Orthorhombic Nb4TaC4N from first principles

This crystal was derived from Nb4VN5 (Amm2; itself made from NbN by substitution) by replacing V by Ta, then replacing 80% of the N by C in an ordered pattern.

GPAW relaxed the cell in PBE, with GPAW's PBE PAW data sets, plane waves to 850 eV, Gaussian smearing of 0.1 eV. A copy was also relaxed with the machine-learned potential PET-MAD-S 1.6.

Computing times, on virtual CPUs of a shared server
Method | k-points | One run
PBE (GPAW) | 10×6×6 | 2.8 min on 8 CPUs
r2SCAN (VASP) | 10×6×6 | not given
PET-MAD-S 1.6 | n/a | under 1 s on 1 CPU
One run is the wall time to compute the 10-atom cell from scratch, at fixed geometry with those k-points, plus any analysis of its bands, orbitals and charges, which differs between methods.

The density of states is a broadened average over interpolated bands, and can be 20% or more from the value at the Fermi level itself. The formation energy's elemental references include diamond-cubic C.

Property | Method and value
Formation energy (eV/atom) | PBE gives −0.421, PET-MAD-S 1.6 gives −0.579
Volume per atom (Å³) | PBE gives 11.43, PET-MAD-S 1.6 gives 11.49
Density of states within 0.4 eV of E_F (states/eV per atom) | PBE gives 0.69

It has no band gap in PBE, and the states at the Fermi level are mainly Nb d.

At 0 K, PET-MAD-S 1.6 finds almost no stiffness against one strain. Its PBE energy of mixing from Nb4TaN5 and Nb4TaC5 in the Amm2 structure is −12 meV/atom.

data_Nb4TaC4N
_symmetry_space_group_name_H-M 'Amm2'
_symmetry_Int_Tables_number 38
_cell_length_a 2.866
_cell_length_b 15.181
_cell_length_c 5.253
_cell_angle_alpha 90
_cell_angle_beta 90
_cell_angle_gamma 90
loop_
_atom_site_label
_atom_site_fract_x
_atom_site_fract_y
_atom_site_fract_z
C1 0 0.4015 0.4666
N1 0 0 0.4651
C2 0 0.1986 0.4673
Ta1 0.5 0 0.1335
Nb1 0.5 0.4001 0.1342
Nb2 0.5 0.2004 0.1325